Relaxed structures: FeCo9Pt2

Biaxial strain was applied to FeCo9Pt2 in the (11-20) plane. Positive strain is tensile. The atoms and the rest of the lattice relaxed, so that the only stress is the imposed one.

FeCo9Pt2 (P3m1), +1% biaxial strain in the (11-20) plane, spin-polarized, relaxed in PBEsol:
{"group": "Cm", "cell": {"a": 4.483, "b": 2.544, "c": 24.55, "beta": 90.0}, "sites": [["Co", "2a", 0.163, 0.5, 0.8009], ["Co", "2a", 0.1632, 0.5, 0.9592], ["Co", "2a", 0.1661, 0.5, 0.1175], ["Co", "2a", 0.168, 0.5, 0.298], ["Co", "2a", 0.1686, 0.5, 0.457], ["Co", "2a", 0.3341, 0, 0.8792], ["Co", "2a", 0.3353, 0, 0.0391], ["Co", "2a", 0.3383, 0, 0.3762], ["Co", "2a", 0.3409, 0, 0.5357], ["Fe", "2a", 0.1583, 0.5, 0.6192], ["Pt", "2a", 0.3291, 0, 0.7102], ["Pt", "2a", 0.335, 0, 0.2077]]}

FeCo9Pt2 (P3m1), +2% biaxial strain in the (11-20) plane, spin-polarized, relaxed in PBEsol:
{"group": "Cm", "cell": {"a": 4.528, "b": 2.528, "c": 24.793, "beta": 90.0}, "sites": [["Co", "2a", 0.1612, 0.5, 0.9592], ["Co", "2a", 0.162, 0.5, 0.801], ["Co", "2a", 0.1652, 0.5, 0.1175], ["Co", "2a", 0.167, 0.5, 0.457], ["Co", "2a", 0.1675, 0.5, 0.298], ["Co", "2a", 0.3365, 0, 0.8791], ["Co", "2a", 0.3375, 0, 0.0392], ["Co", "2a", 0.341, 0, 0.376], ["Co", "2a", 0.3435, 0, 0.5356], ["Fe", "2a", 0.1551, 0.5, 0.6193], ["Pt", "2a", 0.3283, 0, 0.7103], ["Pt", "2a", 0.3351, 0, 0.2077]]}

FeCo9Pt2 (P3m1), +3% biaxial strain in the (11-20) plane, spin-polarized, relaxed in PBEsol:
{"group": "Cm", "cell": {"a": 4.572, "b": 2.514, "c": 25.036, "beta": 90.0}, "sites": [["Co", "2a", 0.1599, 0.5, 0.9593], ["Co", "2a", 0.1615, 0.5, 0.8011], ["Co", "2a", 0.1645, 0.5, 0.1175], ["Co", "2a", 0.1658, 0.5, 0.457], ["Co", "2a", 0.167, 0.5, 0.2979], ["Co", "2a", 0.3381, 0, 0.8791], ["Co", "2a", 0.3393, 0, 0.0393], ["Co", "2a", 0.343, 0, 0.3758], ["Co", "2a", 0.3455, 0, 0.5354], ["Fe", "2a", 0.1527, 0.5, 0.6194], ["Pt", "2a", 0.3278, 0, 0.7104], ["Pt", "2a", 0.335, 0, 0.2077]]}

FeCo9Pt2 (P3m1), +3% biaxial strain in the (11-20) plane, other dimensions held, spin-polarized, relaxed in PBEsol:
{"group": "Cm", "cell": {"a": 4.572, "b": 2.563, "c": 25.036, "beta": 90.0}, "sites": [["Co", "2a", 0.1606, 0.5, 0.9593], ["Co", "2a", 0.161, 0.5, 0.8011], ["Co", "2a", 0.1656, 0.5, 0.1176], ["Co", "2a", 0.1688, 0.5, 0.457], ["Co", "2a", 0.169, 0.5, 0.2978], ["Co", "2a", 0.3352, 0, 0.8791], ["Co", "2a", 0.3374, 0, 0.0394], ["Co", "2a", 0.3424, 0, 0.3757], ["Co", "2a", 0.3459, 0, 0.5353], ["Fe", "2a", 0.1525, 0.5, 0.6195], ["Pt", "2a", 0.3261, 0, 0.7104], ["Pt", "2a", 0.3355, 0, 0.2077]]}
